Monoclinic Ni3In2Te2 from first principles

Ni3In2Te2 was built from Ni3Bi2Te2 (C2/m) by replacing Bi by In.

How was it computed?
We optimised the atoms and lattice with plane-wave r2SCAN in VASP, keeping the symmetry. For comparison we relaxed it with PBEsol (GPAW) and the machine-learned potential PET-OMat-S.

Computing times, on virtual CPUs of a shared Intel Xeon server
Method | k-points | One run
r2SCAN (VASP) | 11×11×7 | not given
PBEsol (GPAW) | 11×11×7 | 7.3 min on 8 CPUs
MS-B86bl (VASP) | 11×11×7 | not given
PET-OMat-S | n/a | under 1 s on 1 CPU
PBEsol+DMFT (w2dynamics) | 10×6×10 | not given
One run is the wall time to compute the 7-atom cell from scratch, at fixed geometry with those k-points, plus any analysis of its bands, orbitals and charges, which differs between methods. DMFT's k-points and times are for primitive cells, which can have fewer atoms, and one run covers its bands and all the iterations of its loop.

The properties listed below are for a state with no moment on Ni. The density of states is a broadened average over interpolated bands, and can be 20% or more from the value at the Fermi level itself.

Where are the atoms?
The crystal is monoclinic (C2/m). Its primitive cell in JSON:
{"lattice_angstrom": [[6.1407, -1.976, 0.2116], [6.1407, 1.976, 0.2116], [-3.322, 0.0, 5.4821]], "species": ["Ni", "Ni", "Ni", "Te", "Te", "In", "In"], "fractional": [[0.0, 0.0, 0.0], [0.2533, 0.2533, 0.222], [0.7467, 0.7467, 0.778], [0.118, 0.118, 0.7757], [0.882, 0.882, 0.2243], [0.3676, 0.3676, 0.6998], [0.6324, 0.6324, 0.3002]]}

What does the calculation predict?
Property | r2SCAN | PBEsol | PET-OMat-S
Formation energy (eV/atom) | −0.215 | −0.228 | −0.198
Volume per atom (Å³) | 19.40 | 18.76 | 19.75
Bulk modulus (GPa) | n/a | n/a | 74
Density of states at E_F (states/eV per atom) | 0.45 | 0.47 | n/a

It has no band gap in r2SCAN, and the states at the Fermi level are mainly Ni d. Dynamical mean-field theory (PBEsol+DMFT in w2dynamics; U = 8.5 eV and J = 0.93 eV on Ni d; a static U of 2 eV on Te p) describes the paramagnet at 600 K. Such results depend on U and J, and some true Mott insulators stay metals. The paramagnet is a Fermi liquid. It has a mass enhancement of 1.2 and no large unscreened d moment.

What is known of its stability?
At 0 K, PET-OMat-S finds no imaginary vibration in a supercell of 56 atoms.